Relaxed structures: SrZn2P2

Shear strain was applied to SrZn2P2 between [11-20] and [0001]. The strain is the decrease of the right angle between them, in hundredths of a radian. Indices refer to the conventional cell of the ordered crystal (P-3m1). Only the atoms relaxed in the strained cells.

SrZn2P2 (P-3m1), relaxed in r2SCAN (GPAW):
{"group": "P-3m1", "cell": {"a": 4.073, "c": 7.11}, "sites": [["P", "2d", "1/3", "2/3", 0.2765], ["Sr", "1a", 0, 0, 0], ["Zn", "2d", "1/3", "2/3", 0.6296]]}

SrZn2P2 (P-3m1), relaxed in LDA (SIESTA):
{"group": "P-3m1", "cell": {"a": 4.02, "c": 6.944}, "sites": [["P", "2d", "1/3", "2/3", 0.2717], ["Sr", "1a", 0, 0, 0], ["Zn", "2d", "1/3", "2/3", 0.6268]]}

SrZn2P2 (P-3m1), +1.5% shear strain between [11-20] and [0001], relaxed in PBEsol (VASP):
{"group": "P-1", "cell": {"a": 4.048, "b": 4.048, "c": 7.02, "alpha": 90.43, "beta": 90.43, "gamma": 120.0}, "sites": [["P", "2i", 0.3368, 0.6703, 0.2742], ["Sr", "1a", 0, 0, 0], ["Zn", "2i", 0.3287, 0.6619, 0.6299]]}

SrZn2P2 (P-3m1), +1.5% shear strain between [11-20] and [0001], relaxed in LDA (SIESTA):
{"group": "P-1", "cell": {"a": 4.019, "b": 4.019, "c": 6.946, "alpha": 90.43, "beta": 90.43, "gamma": 120.0}, "sites": [["P", "2i", 0.3366, 0.67, 0.2717], ["Sr", "1a", 0, 0, 0], ["Zn", "2i", 0.3293, 0.6624, 0.6268]]}

SrZn2P2 (P-3m1), +3% shear strain between [11-20] and [0001], relaxed in PBEsol (VASP):
{"group": "P-1", "cell": {"a": 4.048, "b": 4.048, "c": 7.021, "alpha": 90.86, "beta": 90.86, "gamma": 119.99}, "sites": [["P", "2i", 0.34, 0.6738, 0.2743], ["Sr", "1a", 0, 0, 0], ["Zn", "2i", 0.3246, 0.6573, 0.63]]}

SrZn2P2 (P-3m1), +3% shear strain between [11-20] and [0001], relaxed in LDA (SIESTA):
{"group": "P-1", "cell": {"a": 4.019, "b": 4.019, "c": 6.947, "alpha": 90.86, "beta": 90.86, "gamma": 119.99}, "sites": [["P", "2i", 0.3394, 0.6733, 0.2719], ["Sr", "1a", 0, 0, 0], ["Zn", "2i", 0.3256, 0.6581, 0.6268]]}

SrZn2P2 (P-3m1), +4.5% shear strain between [11-20] and [0001], relaxed in PBEsol (VASP):
{"group": "P-1", "cell": {"a": 4.048, "b": 4.048, "c": 7.022, "alpha": 91.29, "beta": 91.29, "gamma": 119.99}, "sites": [["P", "2i", 0.343, 0.6772, 0.2745], ["Sr", "1a", 0, 0, 0], ["Zn", "2i", 0.3207, 0.6526, 0.6299]]}

SrZn2P2 (P-3m1), +4.5% shear strain between [11-20] and [0001], relaxed in r2SCAN (GPAW):
{"group": "P-1", "cell": {"a": 4.072, "b": 4.072, "c": 7.11, "alpha": 91.29, "beta": 91.29, "gamma": 119.99}, "sites": [["P", "2i", 0.3411, 0.675, 0.2767], ["Sr", "1a", 0, 0, 0], ["Zn", "2i", 0.3228, 0.655, 0.6296]]}

SrZn2P2 (P-3m1), +4.5% shear strain between [11-20] and [0001], relaxed in LDA (SIESTA):
{"group": "P-1", "cell": {"a": 4.02, "b": 4.02, "c": 6.948, "alpha": 91.29, "beta": 91.29, "gamma": 119.99}, "sites": [["P", "2i", 0.342, 0.6767, 0.2721], ["Sr", "1a", 0, 0, 0], ["Zn", "2i", 0.3223, 0.6537, 0.6269]]}
